Relaxed structures: HfZr2TiS8

In HfZr2TiS8, every Ti atom was replaced by Si, V or Ge. Each began in the structure of HfZr2TiS8, and the atoms and the lattice relaxed within its symmetry.

HfZr2SiS8 (P-4m2), held on the lattice of HfZr2TiS8, relaxed in PBE (GPAW):
{"group": "P-4m2", "cell": {"a": 4.361, "c": 12.69}, "sites": [["Hf", "1b", 0.5, 0.5, 0], ["S", "2g", 0, 0.5, 0.0983], ["S", "2g", 0, 0.5, 0.346], ["S", "2g", 0, 0.5, 0.5867], ["S", "2g", 0, 0.5, 0.8484], ["Si", "1c", 0.5, 0.5, 0.5], ["Zr", "2e", 0, 0, 0.2514]]}
